Crystal record: ZrZnIn2 (P4/mmm)

This crystal was built from HfZnAl2 (P4/mmm) by replacing Hf by Zr, then replacing Al by In.

How was it computed?
Our DFT code relaxed the cell in r2SCAN, with our DFT code's soft PAW datasets, plane waves to 500 eV, Gaussian smearing of 0.1 eV. A copy was also relaxed with the hybrid HSE06 (our DFT code), PBEsol (our DFT code) and the machine-learned potential PET-OMat-S.

Computing times, on virtual CPUs of a shared AMD EPYC server
Method | k-points | One run
r2SCAN (our DFT code) | 10×10×10 | 43 s on 1 CPU
PBEsol (our DFT code) | 10×10×10 | 36 s on 1 CPU
r2SCAN+SOC (our DFT code) | 10×10×10 | 96 s on 1 CPU
OFR2 (VASP) | 10×10×10 | not given
HSE06 (our DFT code) | 8×8×8 | 38 s on 4 CPUs
PET-OMat-S | n/a | under 1 s on 1 CPU
One run is the wall time to compute the 4-atom cell from scratch, at fixed geometry with those k-points, plus any analysis of its bands, orbitals and charges, which differs between methods.

The Fermi velocity is from interpolated bands, which at times puts it 10 to 20% too low. HSE06 tends to make a metal's bands too wide and its moments too large, so a GGA is often nearer to measurement. The density of states is a broadened average over interpolated bands, and can be 20% or more from the value at the Fermi level itself.

Where are the atoms?
The crystal is tetragonal (P4/mmm). Its primitive cell in extended XYZ format, in Å:
4
Lattice="4.3198 0 0 0 4.3198 0 0 0 4.2859" pbc="T T T"
In 0 2.16 2.143
In 2.16 0 2.143
Zn 2.16 2.16 0
Zr 0 0 0

What is known of its stability?
At 0 K, r2SCAN finds no imaginary vibration at the zone centre.

What does the calculation predict?
Formation energy (eV/atom): r2SCAN gives −0.352, HSE06 gives −0.352, PBEsol gives −0.321, PET-OMat-S gives −0.278
Volume per atom (Å³): r2SCAN gives 19.99, HSE06 gives 20.08, PBEsol gives 19.49, PET-OMat-S gives 20.50
Bulk modulus (GPa): HSE06 gives 92, PBEsol gives 96, PET-OMat-S gives 80
Density of states at E_F (states/eV per atom): r2SCAN gives 0.24, HSE06 gives 0.22, PBEsol gives 0.26
Shear modulus (GPa): HSE06 gives 57, PBEsol gives 56, PET-OMat-S gives 45
Debye temperature from elasticity (K): HSE06 gives 325, PBEsol gives 321, PET-OMat-S gives 289
Highest phonon at Γ (cm⁻¹): r2SCAN gives 208, HSE06 gives 207, PBEsol gives 210, PET-OMat-S gives 190
Mean Fermi velocity (10⁵ m/s): r2SCAN gives 8.9, HSE06 gives 9.9, PBEsol gives 8.4

It has no band gap in r2SCAN, and the states at the Fermi level are mainly Zr d and In p. It has none in HSE06 either.